Relaxed structures: SiSn

In SiSn, every Sn atom was replaced by C or Ge. Each began in the structure of SiSn, and the atoms and the lattice relaxed within its symmetry.

SiSn (Cm), relaxed in PBE (VASP):
{"group": "Cm", "cell": {"a": 14.24, "b": 4.262, "c": 10.481, "beta": 119.34}, "sites": [["Si", "2a", 0.0143, 0, 0.7687], ["Si", "2a", 0.0922, 0.5, 0.8958], ["Si", "2a", 0.1935, 0, 0.302], ["Si", "2a", 0.206, 0, 0.5351], ["Si", "2a", 0.3931, 0, 0.0987], ["Sn", "2a", 0.0165, 0, 0.5198], ["Sn", "2a", 0.093, 0.5, 0.1489], ["Sn", "2a", 0.2928, 0.5, 0.9489], ["Sn", "2a", 0.3074, 0.5, 0.6859], ["Sn", "2a", 0.3912, 0, 0.3461]]}

SiC (Cm), relaxed in PBE (VASP):
{"group": "Cm", "cell": {"a": 10.503, "b": 3.027, "c": 7.87, "beta": 120.18}, "sites": [["C", "2a", 0.1115, 0.5, 0.152], ["C", "2a", 0.2869, 0.5, 0.7342], ["C", "2a", 0.3133, 0.5, 0.951], ["C", "2a", 0.4096, 0, 0.343], ["C", "2a", 0.4794, 0.5, 0.4689], ["Si", "2a", 0.123, 0.5, 0.9223], ["Si", "2a", 0.1896, 0, 0.5791], ["Si", "2a", 0.2133, 0, 0.2973], ["Si", "2a", 0.4153, 0, 0.1027], ["Si", "2a", 0.4582, 0.5, 0.6994]]}

SiGe (Cm), relaxed in PBE (VASP):
{"group": "Cm", "cell": {"a": 13.136, "b": 3.96, "c": 9.695, "beta": 119.51}, "sites": [["Ge", "2a", 0.0041, 0, 0.5051], ["Ge", "2a", 0.0983, 0.5, 0.1499], ["Ge", "2a", 0.2984, 0.5, 0.9506], ["Ge", "2a", 0.3016, 0.5, 0.6958], ["Ge", "2a", 0.3976, 0, 0.3485], ["Si", "2a", 0.0038, 0, 0.755], ["Si", "2a", 0.0978, 0.5, 0.8988], ["Si", "2a", 0.1983, 0, 0.3005], ["Si", "2a", 0.2015, 0, 0.5462], ["Si", "2a", 0.3984, 0, 0.0997]]}

SiGe (Cm), held on the lattice of SiSn, relaxed in PBE (VASP):
{"group": "Cm", "cell": {"a": 14.24, "b": 4.262, "c": 10.48, "beta": 119.34}, "sites": [["Ge", "2a", 0.0044, 0, 0.5047], ["Ge", "2a", 0.098, 0.5, 0.1505], ["Ge", "2a", 0.2983, 0.5, 0.9514], ["Ge", "2a", 0.3019, 0.5, 0.6949], ["Ge", "2a", 0.3975, 0, 0.3484], ["Si", "2a", 0.0042, 0, 0.7548], ["Si", "2a", 0.0977, 0.5, 0.8986], ["Si", "2a", 0.1984, 0, 0.3016], ["Si", "2a", 0.2017, 0, 0.5448], ["Si", "2a", 0.398, 0, 0.1003]]}
